Computed properties of Nb3WMo6 (Amm2)

This crystal was derived from W2Mo3 (I4/mmm) by replacing 75% of the W by Nb in an ordered pattern.

The DFT code relaxed the cell in r2SCAN, with the DFT code's soft PAW datasets, plane waves to 500 eV, Gaussian smearing of 0.1 eV. A copy was also relaxed with PBEsol and the machine-learned potential PET-OMat-S.

Computing times, on virtual CPUs of a shared Intel Xeon server
Method | k-points | One run
r2SCAN | 7×7×7 | 3 min on 1 CPU
PBEsol | 7×7×7 | 2.2 min on 1 CPU
r2SCAN+SOC | 7×7×7 | 2 min on 4 CPUs
PET-OMat-S | n/a | under 1 s on 1 CPU
One run is the wall time to compute the 10-atom cell from scratch, at fixed geometry with those k-points, plus any analysis of its bands, orbitals and charges, which differs between methods.

The density of states is a broadened average over interpolated bands, and can be 20% or more from the value at the Fermi level itself.

The crystal is orthorhombic (Amm2). Its primitive cell in fractional coordinates:
a, b, c = 4.513, 4.51, 8.31 Å; α, β, γ = 105.74°, 90°, 90°
Mo 0 0.0019 0.0037
Mo 0.5 0.5016 0.0032
Mo 0 0.2016 0.4031
Mo 0.5 0.7018 0.4037
Mo 0.5 0.2966 0.5932
Mo 0 0.7968 0.5935
Nb 0 0.4004 0.8009
Nb 0.5 0.9005 0.801
Nb 0.5 0.0996 0.1993
W 0 0.5993 0.1985

Property | Method and value
Formation energy (eV/atom) | r2SCAN gives −0.117, PBEsol gives −0.112, PET-OMat-S gives −0.091
Volume per atom (Å³) | r2SCAN gives 16.28, PBEsol gives 15.94, PET-OMat-S gives 16.50
Bulk modulus (GPa) | PBEsol gives 256, PET-OMat-S gives 233
Density of states within 0.4 eV of E_F (states/eV per atom) | r2SCAN gives 0.46, PBEsol gives 0.49
Shear modulus (GPa) | PBEsol gives 113, PET-OMat-S gives 92
Debye temperature from elasticity (K) | PBEsol gives 428, PET-OMat-S gives 390

It has no band gap in r2SCAN, and the states at the Fermi level are mainly Mo d and Nb d.

At 0 K, r2SCAN finds no imaginary vibration at the zone centre.